Relaxed structures: YGe2SbTe5

In YGe2SbTe5, every Y atom was replaced by Sc, La or Gd. Each began in the structure of YGe2SbTe5, and the atoms and the lattice relaxed within its symmetry.

LaGe2SbTe5 (P3m1), held on the lattice of YGe2SbTe5, relaxed in rev-vdW-DF2 (VASP):
{"group": "P3m1", "cell": {"a": 4.276, "c": 17.219}, "sites": [["Ge", "1b", "1/3", "2/3", 0.1067], ["Ge", "1c", "2/3", "1/3", 0.909], ["La", "1a", 0, 0, 0.6798], ["Sb", "1a", 0, 0, 0.3186], ["Te", "1a", 0, 0, 0.0007], ["Te", "1b", "1/3", "2/3", 0.4156], ["Te", "1b", "1/3", "2/3", 0.8023], ["Te", "1c", "2/3", "1/3", 0.1967], ["Te", "1c", "2/3", "1/3", 0.5706]]}
